Trigonal Pd2AuCu3Sn6 from first principles

This crystal was derived from AuCuSn2 (R3; itself made from SnCu by substitution) by replacing 66.7% of the Au by Pd in an ordered pattern.

How was it computed?
r2SCAN: meta-GGA DFT (VASP), gave the structure
PBEsol: plane-wave DFT (VASP), relaxed for itself
PET-MAD-S 1.6: machine-learned potential, relaxed for itself

Computing times, on virtual CPUs of a shared server
Method | k-points | One run
r2SCAN (VASP) | 5×5×5 | not given
r2SCAN (GPAW) | 5×5×5 | 5.1 min on 8 CPUs
PBEsol (VASP) | 5×5×5 | not given
PET-MAD-S 1.6 | n/a | under 1 s on 1 CPU
One run is the wall time to compute the 12-atom cell from scratch, at fixed geometry with those k-points, plus any analysis of its bands, orbitals and charges, which differs between methods.

The density of states is a broadened average over interpolated bands, and can be 20% or more from the value at the Fermi level itself.

What does the calculation predict?
Method | Formation energy (eV/atom) | Volume per atom (Å³) | Bulk modulus (GPa) | Density of states within 0.4 eV of E_F (states/eV per atom)
r2SCAN | −0.194 | 19.85 | n/a | 0.33
PBEsol | −0.263 | 19.47 | n/a | 0.35
PET-MAD-S 1.6 | −0.177 | 19.93 | 88 | n/a

It has no band gap in r2SCAN.

What is known of its stability?
At 0 K, PET-MAD-S 1.6 finds no imaginary vibration at the zone centre. Its r2SCAN energy of mixing from AuCuSn2 and PdCuSn2 in the R3 structure is −12 meV/atom.

Where are the atoms?
The crystal is trigonal, R3 (No. 146, hexagonal axes), with a = 7.186 Å, c = 15.981 Å. Its sites are Cu 3a (0, 0, 0.6665), 3a (0, 0, 0.3296), 3a (0, 0, 0.1705); Sn 9b (0.3259, 0.3335, 0.2525), 9b (0.0112, 0.3353, 0.0814); Pd 3a (0, 0, 0.0030), 3a (0, 0, 0.5001); Au 3a (0, 0, 0.8289).